Relaxed structures: CuAl2S4

Sheets with different numbers of (0001) layers were taken from layered CuAl2S4, stacked as in the bulk. Each sheet stands free in vacuum, and its atoms and in-plane lattice relaxed.

A sheet of CuAl2S4 (R3m), 1 layer, relaxed in PBE+D3(BJ) (VASP):
7
Lattice="3.5374 0 0 -1.7687 3.0635 0 0 0 22.0166" pbc="T T F"
S 0 2.042 6.437
Al 0 0 7.461
S 0 0 9.649
Al 0 2.042 11.11
S 1.769 1.021 12.261
Cu 1.769 1.021 14.742
S 0 2.042 15.564

A sheet of CuAl2S4 (R3m), 2 layers, relaxed in PBE+D3(BJ) (VASP):
14
Lattice="3.5405 0 0 -1.7702 3.0661 0 0 0 33.8366" pbc="T T F"
S 0 2.044 6.43
Al 0 0 7.451
S 0 0 9.639
Al 0 2.044 11.097
S 1.77 1.022 12.247
Cu 1.77 1.022 14.689
S 0 2.044 15.494
S 1.77 1.022 18.326
Al 0 2.044 19.295
S 0 2.044 21.52
Al 1.77 1.022 22.94
S 0 0 24.113
Cu 0 0 26.543
S 1.77 1.022 27.404
